Monoclinic AuInSn from first principles

The starting structure is that of In (I4/mmm), with 1/3 of the In replaced by Sn and 1/3 of the In replaced by Au in one ordered arrangement.

Method
Structure relaxed by PBE in a DFT program. Relaxed separately: the machine-learned potential PET-OMAD-S and r2SCAN.

Computing times, on virtual CPUs of a shared Intel Xeon (Granite Rapids) server
Method | k-points | One run
PBE | 9×7×9 | 2.2 min on 2 CPUs
r2SCAN | 9×7×9 | 79 s on 2 CPUs
PET-OMAD-S | n/a | under 1 s on 1 CPU
One run is the wall time to compute the 6-atom cell from scratch, at fixed geometry with those k-points, plus any analysis of its bands, orbitals and charges, which differs between methods.

The density of states is a broadened average over interpolated bands, and can be 20% or more from the value at the Fermi level itself. PBE: This metal's shear constants change too much with the k-mesh or smearing to give.

Structure
data_AuInSn
_symmetry_space_group_name_H-M 'C2/m'
_symmetry_Int_Tables_number 12
_cell_length_a 13.813
_cell_length_b 3.713
_cell_length_c 6.493
_cell_angle_alpha 90
_cell_angle_beta 116.56
_cell_angle_gamma 90
loop_
_atom_site_label
_atom_site_fract_x
_atom_site_fract_y
_atom_site_fract_z
In1 0.2912 0 0.3204
Sn1 0.0396 0 0.7738
Au1 0.6161 0 0.1842

Properties
Formation energy (eV/atom): PBE gives −0.119, PET-OMAD-S gives −0.127, r2SCAN gives −0.089
Volume per atom (Å³): PBE gives 24.82, PET-OMAD-S gives 23.26, r2SCAN gives 23.92
Bulk modulus (GPa): PET-OMAD-S gives 62
Density of states at E_F (states/eV per atom): PBE gives 0.38, r2SCAN gives 0.36
Highest phonon at Γ (cm⁻¹): PBE gives 121, PET-OMAD-S gives 136

It has no band gap in PBE.

Stability
At 0 K, PET-OMAD-S finds a vibration that is very soft or unstable.